Relaxed structures: Ge3Si2C3

Biaxial strain was applied to Ge3Si2C3 in the (100) plane. Positive strain is tensile. Indices refer to the conventional cell of the ordered crystal (Pm). The atoms and the rest of the lattice relaxed, so that the only stress is the imposed one.

Ge3Si2C3 (Pm), relaxed in PBEsol (GPAW):
{"group": "Pm", "cell": {"a": 4.83, "b": 3.349, "c": 6.792, "beta": 90.22}, "sites": [["C", "1a", 0.0549, 0, 0.9601], ["C", "1a", 0.2165, 0, 0.7638], ["C", "1b", 0.718, 0.5, 0.521], ["Ge", "1a", 0.9589, 0, 0.5222], ["Ge", "1b", 0.4568, 0.5, 0.7457], ["Ge", "1b", 0.8168, 0.5, 0.9941], ["Si", "1a", 0.2348, 0, 0.2172], ["Si", "1b", 0.5433, 0.5, 0.2758]]}

Ge3Si2C3 (Pm), +0.8% biaxial strain in the (100) plane, relaxed in PBEsol (GPAW):
{"group": "Pm", "cell": {"a": 4.797, "b": 3.376, "c": 6.847, "beta": 90.2}, "sites": [["C", "1a", 0.0548, 0, 0.9602], ["C", "1a", 0.2165, 0, 0.7646], ["C", "1b", 0.7177, 0.5, 0.5205], ["Ge", "1a", 0.9589, 0, 0.5225], ["Ge", "1b", 0.457, 0.5, 0.7453], ["Ge", "1b", 0.8166, 0.5, 0.9942], ["Si", "1a", 0.2354, 0, 0.2168], ["Si", "1b", 0.5431, 0.5, 0.276]]}

Ge3Si2C3 (Pm), +1.6% biaxial strain in the (100) plane, relaxed in PBEsol (GPAW):
{"group": "Pm", "cell": {"a": 4.766, "b": 3.403, "c": 6.901, "beta": 90.19}, "sites": [["C", "1a", 0.0548, 0, 0.9602], ["C", "1a", 0.2165, 0, 0.7653], ["C", "1b", 0.7173, 0.5, 0.52], ["Ge", "1a", 0.9589, 0, 0.5227], ["Ge", "1b", 0.4572, 0.5, 0.7449], ["Ge", "1b", 0.8165, 0.5, 0.9944], ["Si", "1a", 0.2359, 0, 0.2164], ["Si", "1b", 0.5428, 0.5, 0.2762]]}

Ge3Si2C3 (Pm), +2.4% biaxial strain in the (100) plane, relaxed in PBEsol (GPAW):
{"group": "Pm", "cell": {"a": 4.735, "b": 3.43, "c": 6.955, "beta": 90.18}, "sites": [["C", "1a", 0.055, 0, 0.9601], ["C", "1a", 0.2166, 0, 0.7661], ["C", "1b", 0.7168, 0.5, 0.5196], ["Ge", "1a", 0.9589, 0, 0.5229], ["Ge", "1b", 0.4573, 0.5, 0.7445], ["Ge", "1b", 0.8163, 0.5, 0.9945], ["Si", "1a", 0.2364, 0, 0.216], ["Si", "1b", 0.5427, 0.5, 0.2764]]}

Ge3Si2C3 (Pm), +2.4% biaxial strain in the (100) plane, other dimensions held, relaxed in PBEsol (GPAW):
{"group": "Pm", "cell": {"a": 4.83, "b": 3.43, "c": 6.955, "beta": 90.23}, "sites": [["C", "1a", 0.0556, 0, 0.9605], ["C", "1a", 0.2158, 0, 0.7664], ["C", "1b", 0.7159, 0.5, 0.5193], ["Ge", "1a", 0.9577, 0, 0.5232], ["Ge", "1b", 0.4573, 0.5, 0.7446], ["Ge", "1b", 0.8174, 0.5, 0.9939], ["Si", "1a", 0.2376, 0, 0.2167], ["Si", "1b", 0.5427, 0.5, 0.2753]]}
